Computed properties of Ca4BiSe2Cl (I4/mmm)

This crystal was built from Ca4AsSe2Cl (I4/mmm) by replacing As by Bi.

VASP relaxed the cell in HSE06, with PBE PAW potentials (Cl, Ca_sv, Se, Bi_d), a 450 eV cutoff, Gaussian smearing of 0.02 eV, 25% exact exchange screened at 0.2 1/Å, and energies, forces and stresses corrected to twice the k-points along each axis by r2SCAN's change. A copy was also relaxed with r2SCAN (VASP) and the machine-learned potential MACE-MPA-0.

Computing times, on virtual CPUs of a shared AMD EPYC server
Method | k-points | One run
HSE06 (VASP) | 2×2×2 | 5.3 min on 2 CPUs
r2SCAN (VASP) | 6×6×6 | 3.6 min on 2 CPUs
TPSS (VASP) | 6×6×6 | 3.6 min on 2 CPUs
SCAN+rVV10 (VASP) | 6×6×6 | 3.8 min on 6 CPUs
B1WC (VASP) | 3×3×3 | 4.1 min on 16 CPUs
MACE-MPA-0 | n/a | under 1 s on 1 CPU
One run is the wall time to compute the 8-atom cell from scratch, at fixed geometry with those k-points, plus any analysis of its bands, orbitals and charges, which differs between methods. Semilocal runs correct the energies, forces and stresses of HSE06 (VASP) and B1WC (VASP) for a coarse k-mesh, and a single run's time leaves them out.

Spin-orbit coupling is left out of the properties listed below, though the crystal holds Bi. The HSE06 k-mesh is coarse, which can put its gap about 0.1 eV off.

The crystal is tetragonal (I4/mmm). Its primitive cell in JSON:
{"lattice_angstrom": [[-3.0454, 3.0454, 6.1043], [3.0454, -3.0454, 6.1043], [3.0454, 3.0454, -6.1043]], "species": ["Cl", "Ca", "Ca", "Ca", "Ca", "Bi", "Se", "Se"], "fractional": [[0.5, 0.5, 0.0], [0.5, 0.0, 0.5], [0.0, 0.5, 0.5], [0.2508, 0.2508, 0.0], [0.7492, 0.7492, 0.0], [0.0, 0.0, 0.0], [0.75, 0.25, 0.5], [0.25, 0.75, 0.5]]}

Property | HSE06 | r2SCAN | MACE-MPA-0
Band gap (eV) | 1.96 | 1.51 | n/a
Formation energy (eV/atom) | −1.836 | −1.949 | −1.710
Volume per atom (Å³) | 28.31 | 28.20 | 28.61
Bulk modulus (GPa) | 41 | 42 | 39

In HSE06 the gap is nearly direct; the valence edge is mainly Bi p; the conduction edge is mainly Ca d. Local-orbital LDA in the program SIESTA disagrees on the band gap, giving 0.97 eV.

At 0 K, PBEsol in the program VASP finds no imaginary vibration at the zone centre.